Trigonal TaNb2S2Se4 from first principles

This crystal was derived from TaPt2S2Se4 (P3m1; itself made from PtSe2 by substitution) by replacing Pt by Nb.

The geometry is from r2SCAN+rVV10 (our DFT code, 500 eV cutoff) under symmetry constraints. Single-point runs followed with the hybrid HSE06 (our DFT code). Values from rVV10 (our DFT code) follow a separate relaxation.

Computing times, on virtual CPUs of a shared AMD EPYC server
Method | k-points | One run
r2SCAN+rVV10 (our DFT code) | 10×10×2 | 62 s on 1 CPU
rVV10 (our DFT code) | 10×10×2 | 36 s on 1 CPU
r2SCAN (GPAW) | 10×10×2 | not given
HSE06 (our DFT code) | 10×10×2 | 1.8 min on 6 CPUs
HISS+SOC (our DFT code) | 10×10×2 | 6.9 min on 16 CPUs
One run is the wall time to compute the 9-atom cell from scratch, at fixed geometry with those k-points, plus any analysis of its bands, orbitals and charges, which differs between methods.

The formation energy's elemental references include the S8 molecule. HSE06 tends to make a metal's bands too wide and its moments too large, so a GGA is often nearer to measurement. The density of states is a broadened average over interpolated bands, and can be 20% or more from the value at the Fermi level itself.

data_TaNb2S2Se4
_symmetry_space_group_name_H-M 'P3m1'
_symmetry_Int_Tables_number 156
_cell_length_a 3.448
_cell_length_b 3.448
_cell_length_c 18.584
_cell_angle_alpha 90
_cell_angle_beta 90
_cell_angle_gamma 120
loop_
_atom_site_label
_atom_site_fract_x
_atom_site_fract_y
_atom_site_fract_z
S1 0.6667 0.3333 0.2439
S2 0.3333 0.6667 0.0898
Se1 0.6667 0.3333 0.5774
Se2 0.3333 0.6667 0.4125
Se3 0.6667 0.3333 0.9198
Se4 0.3333 0.6667 0.7566
Ta1 0 0 0.3229
Nb1 0 0 0.0101
Nb2 0 0 0.6671

Property | r2SCAN+rVV10 | HSE06 | rVV10
Formation energy (eV/atom) | −1.048 | n/a | −0.883
Volume per atom (Å³) | 21.25 | n/a | 21.80
Bulk modulus (GPa) | n/a | n/a | 44
Density of states at E_F (states/eV per atom) | 0.60 | 0.51 | 0.65
Shear modulus (GPa) | n/a | n/a | 28
Highest phonon at Γ (cm⁻¹) | 376 | n/a | 354

It has no band gap in r2SCAN+rVV10, and the states at the Fermi level are mainly Nb d and Ta d. It has none in HSE06 or HISS+SOC either.

At 0 K, r2SCAN+rVV10 finds no imaginary vibration at the zone centre.